Computed properties of Mg2Hg2Zn3CuS8 (Pm)

This crystal was modelled from MgHgZn2S4 (R3m; itself made from ZnS by substitution) by replacing 25% of the Zn by Cd in an ordered pattern, then replacing Cd by Cu.

The geometry is from r2SCAN (VASP, 500 eV cutoff) under symmetry constraints. Values from PBEsol (VASP) and the machine-learned potential PET-OMAD-S follow a separate relaxation.

Computing times, on virtual CPUs of a shared Intel Xeon server
Method | k-points | One run
r2SCAN (VASP) | 8×5×3 | not given
PBEsol (VASP) | 8×5×3 | not given
LAK (VASP) | 8×5×3 | not given
PET-OMAD-S | n/a | under 1 s on 1 CPU
PBEsol+DMFT (w2dynamics) | 10×6×4 | 13 min on 16 CPUs
One run is the wall time to compute the 16-atom cell from scratch, at fixed geometry with those k-points, plus any analysis of its bands, orbitals and charges, which differs between methods. DMFT's k-points and times are for primitive cells, which can have fewer atoms, and one run covers its bands and all the iterations of its loop.

The formation energy's elemental references include the S8 molecule. Optical values are for the mean permittivity over polarisations, from direct transitions, broadened by 0.1 eV or more, and lack excitons, local fields and phonons. They have a k-mesh of their own (12×8×4), which can leave them a few per cent off. In tests on transparent crystals, the index at 589 nm was typically 11% too high in PBEsol and 6% too high in r2SCAN.

The crystal is monoclinic (Pm). Its primitive cell in extended XYZ format, in Å:
16
Lattice="3.9075 0 0 0 -6.7938 -0.0167 0 2.2331 -12.9515" pbc="T T T"
Mg 0 -6.753 -0.213
Mg 1.954 -3.38 -0.17
S 1.954 1.127 -12.292
S 0 -2.279 -12.261
S 0 -4.563 -8.634
S 1.954 -1.136 -8.638
S 1.954 -5.688 -5.576
S 0 -2.291 -5.622
S 0 0.014 -2.636
S 1.954 -3.434 -2.595
Cu 1.954 -5.719 -3.258
Zn 0 -2.282 -3.281
Zn 0 -4.571 -6.286
Zn 1.954 -1.133 -6.292
Hg 1.954 1.119 -9.792
Hg 0 -2.294 -9.746

At 0 K, PET-OMAD-S finds no imaginary vibration in a supercell of 64 atoms.

Formation energy (eV/atom): r2SCAN gives −0.806, PBEsol gives −0.673, PET-OMAD-S gives −0.687
Volume per atom (Å³): r2SCAN gives 21.50, PBEsol gives 21.13, PET-OMAD-S gives 21.10
Reflectance at 589 nm (%): r2SCAN gives 15.9, PBEsol gives 18.4
Refractive index at 589 nm: r2SCAN gives 2.30, PBEsol gives 2.47

It has no band gap in r2SCAN, and the states at the Fermi level are mainly S p and Cu d. Dynamical mean-field theory (PBEsol+DMFT in w2dynamics; U = 9.4 eV and J = 0.98 eV on Cu d; a static U of 3 eV on S p) describes the paramagnet at 600 K. Such results depend on U and J, and some true Mott insulators stay metals. The paramagnet is a Fermi liquid. It has a mass enhancement of 1.0 and no large unscreened d moment.